Relaxed structures: Y2Sc12Se15S

A second S atom was put on Se sites at different distances from the first, in S-doped YSc6Se8. All runs used one cell of 30 atoms, in which the atoms and the lattice relaxed.

Y2Sc12Se15S (P-4m2), relaxed in r2SCAN:
{"group": "P-4m2", "cell": {"a": 7.718, "c": 10.907}, "sites": [["S", "1c", 0.5, 0.5, 0.5], ["Sc", "2e", 0, 0, 0.2478], ["Sc", "2f", 0.5, 0.5, 0.2667], ["Sc", "4h", 0.2462, 0.2462, 0], ["Sc", "4i", 0.2652, 0.2652, 0.5], ["Se", "1a", 0, 0, 0], ["Se", "1b", 0.5, 0.5, 0], ["Se", "1d", 0, 0, 0.5], ["Se", "2g", 0, 0.5, 0.509], ["Se", "2g", 0, 0.5, 0.9907], ["Se", "8l", 0.2413, 0.2595, 0.7499], ["Y", "2g", 0, 0.5, 0.2502]]}

Y2Sc12Se15S (P-4m2), relaxed in PBEsol:
{"group": "P-4m2", "cell": {"a": 7.612, "c": 10.75}, "sites": [["S", "1c", 0.5, 0.5, 0.5], ["Sc", "2e", 0, 0, 0.2488], ["Sc", "2f", 0.5, 0.5, 0.2648], ["Sc", "4h", 0.2473, 0.2473, 0], ["Sc", "4i", 0.2638, 0.2638, 0.5], ["Se", "1a", 0, 0, 0], ["Se", "1b", 0.5, 0.5, 0], ["Se", "1d", 0, 0, 0.5], ["Se", "2g", 0, 0.5, 0.5119], ["Se", "2g", 0, 0.5, 0.9878], ["Se", "8l", 0.2384, 0.2624, 0.7499], ["Y", "2g", 0, 0.5, 0.2502]]}

YSc6Se7S (P1), close pair, relaxed in r2SCAN:
30
Lattice="-5.4581 -0.0051 5.4366 -5.4585 0.0056 -5.437 0.0004 -10.8673 0.0107" pbc="T T T"
Se -5.454 -2.817 -5.429
Se -5.454 -5.433 -2.819
Se -8.185 -8.151 -2.711
Sc -5.287 -8.151 -2.717
Sc -8.188 -5.411 -2.711
Se -8.182 -2.714 -2.712
Sc -5.495 -2.71 -2.713
Sc -8.186 -0.022 -2.627
Se -5.45 0.004 -2.604
Sc -2.726 -8.161 -0.159
Y -10.9 -10.863 0.012
S -8.173 -10.858 0.021
Se -2.811 -10.866 0.011
Se -5.457 -8.261 0.002
Se -8.282 -5.429 0.008
Y -5.465 -5.435 0.005
Se -2.634 -5.436 0.001
Sc -2.722 -2.705 0.04
Sc -8.192 -2.615 -0.034
Se -5.456 -2.603 0.007
Sc -8.19 -8.232 0.154
Se -5.457 -0.001 2.607
Sc -8.185 -10.708 2.655
S -8.183 -8.163 2.714
Sc -5.621 -8.158 2.721
Sc -8.188 -5.615 2.721
Se -8.183 -2.718 2.719
Sc -5.41 -2.715 2.731
Se -5.463 -5.438 2.829
Se -5.456 -8.049 5.439

YSc6Se7S (P1), close pair, relaxed in PBEsol:
30
Lattice="-5.3828 -0.0063 5.3622 -5.3832 0.0068 -5.3625 0.0005 -10.7098 0.0131" pbc="T T T"
Se -5.378 -2.808 -5.354
Se -5.379 -5.352 -2.81
Sc -5.229 -8.033 -2.678
Sc -2.692 -5.512 -2.676
Se -8.069 -2.675 -2.674
Sc -5.405 -2.668 -2.676
Sc -8.074 -0.009 -2.587
Se -5.375 -10.705 -2.524
Sc -2.688 -8.042 -0.143
Y -10.749 -10.706 0.014
S -8.034 -10.699 0.024
Se -2.802 -10.708 0.015
Se -5.381 -8.172 0.004
Y -5.387 -5.358 0.006
Se -2.566 -5.355 0.002
Se -8.195 -5.348 0.009
Sc -2.684 -2.665 0.027
Sc -8.08 -2.572 -0.02
Se -5.381 -2.536 0.008
Sc -8.079 -8.114 0.139
Se -5.381 -0.002 2.541
Sc -8.074 -10.574 2.621
S -8.07 -8.047 2.678
Sc -5.529 -8.04 2.686
Se -2.687 -8.039 2.688
Sc -2.692 -5.352 2.689
Se -8.069 -2.685 2.683
Sc -5.35 -2.674 2.694
Se -5.388 -5.359 2.821
Se -5.381 -7.902 5.367

YSc6Se7S (P-4m2), middle pair, relaxed in r2SCAN:
{"group": "P-4m2", "cell": {"a": 7.692, "c": 10.872}, "sites": [["S", "1b", 0.5, 0.5, 0], ["S", "1c", 0.5, 0.5, 0.5], ["Sc", "2e", 0, 0, 0.25], ["Sc", "2f", 0.5, 0.5, 0.2516], ["Sc", "4h", 0.2634, 0.2634, 0], ["Sc", "4i", 0.2639, 0.2639, 0.5], ["Se", "1a", 0, 0, 0], ["Se", "1d", 0, 0, 0.5], ["Se", "2g", 0, 0.5, 0.5096], ["Se", "2g", 0, 0.5, 0.9904], ["Se", "8l", 0.2401, 0.2602, 0.75], ["Y", "2g", 0, 0.5, 0.25]]}

YSc6Se7S (P-4m2), middle pair, relaxed in PBEsol:
{"group": "P-4m2", "cell": {"a": 7.588, "c": 10.712}, "sites": [["S", "1b", 0.5, 0.5, 0], ["S", "1c", 0.5, 0.5, 0.5], ["Sc", "2e", 0, 0, 0.25], ["Sc", "2f", 0.5, 0.5, 0.2504], ["Sc", "4h", 0.2623, 0.2623, 0], ["Sc", "4i", 0.2625, 0.2625, 0.5], ["Se", "1a", 0, 0, 0], ["Se", "1d", 0, 0, 0.5], ["Se", "2g", 0, 0.5, 0.5124], ["Se", "2g", 0, 0.5, 0.9875], ["Se", "8l", 0.2374, 0.2629, 0.75], ["Y", "2g", 0, 0.5, 0.25]]}

YSc6Se7S (Pmm2), far pair, relaxed in r2SCAN:
{"group": "Pmm2", "cell": {"a": 7.685, "b": 7.694, "c": 10.911}, "sites": [["S", "1a", 0, 0, 0.2516], ["S", "1b", 0, 0.5, 0.7504], ["Sc", "1b", 0, 0.5, 0.5167], ["Sc", "1b", 0, 0.5, 0.9841], ["Sc", "1c", 0.5, 0, 0.0025], ["Sc", "1c", 0.5, 0, 0.4993], ["Sc", "4i", 0.2347, 0.2645, 0.7508], ["Sc", "4i", 0.2415, 0.2374, 0.2491], ["Se", "1a", 0, 0, 0.7418], ["Se", "1b", 0, 0.5, 0.2507], ["Se", "1c", 0.5, 0, 0.251], ["Se", "1c", 0.5, 0, 0.7505], ["Se", "1d", 0.5, 0.5, 0.2422], ["Se", "1d", 0.5, 0.5, 0.7579], ["Se", "4i", 0.2395, 0.24, 0.5002], ["Se", "4i", 0.2595, 0.2603, 0.0004], ["Y", "1a", 0, 0, 0.0015], ["Y", "1d", 0.5, 0.5, 0.4983]]}

YSc6Se7S (Pmm2), far pair, relaxed in PBEsol:
{"group": "Pmm2", "cell": {"a": 7.58, "b": 7.59, "c": 10.751}, "sites": [["S", "1a", 0, 0, 0.2539], ["S", "1b", 0, 0.5, 0.7506], ["Sc", "1b", 0, 0.5, 0.5151], ["Sc", "1b", 0, 0.5, 0.9862], ["Sc", "1c", 0.5, 0, 0.0015], ["Sc", "1c", 0.5, 0, 0.4999], ["Sc", "4i", 0.2358, 0.2632, 0.7508], ["Sc", "4i", 0.2414, 0.2382, 0.2489], ["Se", "1a", 0, 0, 0.7389], ["Se", "1b", 0, 0.5, 0.2508], ["Se", "1c", 0.5, 0, 0.2508], ["Se", "1c", 0.5, 0, 0.7505], ["Se", "1d", 0.5, 0.5, 0.2396], ["Se", "1d", 0.5, 0.5, 0.7611], ["Se", "4i", 0.2368, 0.2374, 0.5001], ["Se", "4i", 0.2625, 0.2632, 0.0004], ["Y", "1a", 0, 0, 0.0015], ["Y", "1d", 0.5, 0.5, 0.4989]]}
